Relaxed structures: Ga5As3Sb2

One point defect at a time was put into Ga5As3Sb2: As vacancy (site 1 of 3); Sb-on-As antisite (site 1 of 3); Sb vacancy (site 2 of 2). The perfect cell has 30 atoms. Its lattice was held, and the atoms relaxed.

A neutral As vacancy (site 1 of 3) in Ga5As3Sb2 (Cm), 30-atom cell, relaxed in PBEsol (VASP):
29
Lattice="-6.2086 -6.8511 0 6.2086 -6.8511 0 0 4.9947 8.7869" pbc="T T T"
Ga -2.07 -6.664 0.149
Ga 2.123 -6.919 0.246
Ga -0.054 -0.067 0.246
As -4.11 -7.472 1.367
As -0.029 -7.472 1.367
Ga -2.07 -2.119 1.529
Ga 0.008 -9.944 1.599
Ga 2.061 -3.093 1.599
Sb -3.99 -3.633 2.9
Sb -0.149 -3.633 2.9
Sb 4.139 -3.9 2.974
Ga 4.139 -6.554 3.403
Ga -4.072 -6.276 3.533
Ga -0.067 -6.276 3.533
As 2.045 -6.836 4.795
As 0.025 0.015 4.795
As -2.07 -6.917 4.85
Ga -4.167 -2.4 5.222
Ga 0.028 -2.4 5.222
Ga 4.139 -2.522 5.257
Sb 2.056 -3.181 6.694
Sb -2.07 -3.063 6.661
Sb 0.013 3.67 6.694
Ga -2.07 -5.739 7.045
Ga 2.102 -5.806 7.061
Ga -0.032 1.045 7.061
As -0.031 -6.352 8.335
As 2.1 0.499 8.335
As -2.07 0.79 8.479

A neutral Sb-on-As antisite (site 1 of 3) in Ga5As3Sb2 (Cm), 30-atom cell, relaxed in PBEsol (VASP):
30
Lattice="-6.2086 -6.8511 0 6.2086 -6.8511 0 0 4.9947 8.7869" pbc="T T T"
Ga -2.07 -6.796 0.15
Ga -6.098 -6.733 0.098
Ga 1.959 -6.733 0.098
As -4.112 -7.44 1.37
As -0.027 -7.44 1.37
Sb 4.139 -7.446 1.36
Ga -0.004 -9.899 1.588
Ga -2.07 -3.195 1.565
Ga 2.074 -3.048 1.588
Sb -4.148 -3.763 2.999
Sb 0.009 -3.763 2.999
Sb 4.139 -3.71 3.03
Ga -4.157 -6.326 3.568
Ga 0.018 -6.326 3.568
Ga 4.139 -6.262 3.675
As -2.07 -6.828 4.824
As 2.062 -6.856 4.868
As 0.008 -0.005 4.868
Ga -4.117 -2.417 5.243
Ga -0.022 -2.417 5.243
Ga 4.139 -2.363 5.268
Sb -6.196 -3.09 6.638
Sb 2.057 -3.09 6.638
Sb -2.07 -3.128 6.671
Ga -2.07 -5.732 7.019
Ga 2.062 -5.696 7.029
Ga 0.007 1.155 7.029
As 0.009 -6.213 8.296
As -2.07 0.562 8.258
As 2.06 0.638 8.296

A neutral Sb vacancy (site 2 of 2) in Ga5As3Sb2 (Cm), 30-atom cell, relaxed in PBEsol (VASP):
29
Lattice="-6.2086 -6.8511 0 6.2086 -6.8511 0 0 4.9947 8.7869" pbc="T T T"
Ga 0 -13.567 0.132
Ga -2.078 -6.788 0.133
Ga 2.078 -6.788 0.133
As -4.187 -7.456 1.356
As 4.187 -7.456 1.356
As 0 -7.412 1.391
Ga 0 -9.908 1.647
Ga -1.449 -3.033 1.739
Ga 1.449 -3.033 1.739
Sb -3.907 -3.66 2.941
Sb 3.907 -3.66 2.941
Ga -4.153 -6.232 3.505
Ga 4.153 -6.232 3.505
Ga 0 -6.635 3.728
As 0 -0.061 4.742
Ga 0 -2.588 4.774
As -2.142 -6.824 4.908
As 2.142 -6.824 4.908
Ga -4.136 -2.435 5.256
Ga 4.136 -2.435 5.256
Sb -1.969 -3.048 6.568
Sb 1.969 -3.048 6.568
Sb 0 3.686 6.664
Ga 0 1.007 6.989
Ga -2.112 -5.629 7.105
Ga 2.112 -5.629 7.105
As 0 -6.183 8.311
As -2.005 0.625 8.404
As 2.005 0.625 8.404
